Crystal record: GaScBAs3 (P63mc)

This crystal was built from GaAlBN3 (P63mc; itself made from BN by substitution) by replacing N by As, then replacing Al by Sc.

How was it computed?
PBE+D3(BJ): plane-wave DFT (GPAW), gave the structure

Computing times, on virtual CPUs of a shared server
Method | k-points | One run
PBE+D3(BJ) (GPAW) | 11×11×2 | 4.2 min on 2 CPUs
One run is the wall time to compute the 12-atom cell from scratch, at fixed geometry with those k-points, plus any analysis of its bands, orbitals and charges, which differs between methods.

An atom moved by 0.9 Å as the cell relaxed, so its bonds may not be those that it was built with. A machine-learned potential finds that this structure, once disturbed, distorts and gains at least 163 meV per atom. The density of states is a broadened average over interpolated bands, and can be 20% or more from the value at the Fermi level itself.

What does the calculation predict?
Property | PBE+D3(BJ)
Formation energy (eV/atom) | −0.063
Volume per atom (Å³) | 16.80
Density of states within 0.4 eV of E_F (states/eV per atom) | 0.46

It has no band gap in PBE+D3(BJ), and the states at the Fermi level are mainly As p and Sc d.

Where are the atoms?
The crystal is hexagonal (P63mc). Its primitive cell in fractional coordinates:
a, b, c = 3.487, 3.487, 19.143 Å; α, β, γ = 90°, 90°, 120°
B 0 0 0.0612
B 0 0 0.5612
As 0.6667 0.3333 0.1017
As 0.3333 0.6667 0.2929
As 0.6667 0.3333 0.4659
As 0.3333 0.6667 0.6017
As 0.6667 0.3333 0.7929
As 0.3333 0.6667 0.9659
Sc 0 0 0.2026
Sc 0 0 0.7026
Ga 0 0 0.3758
Ga 0 0 0.8758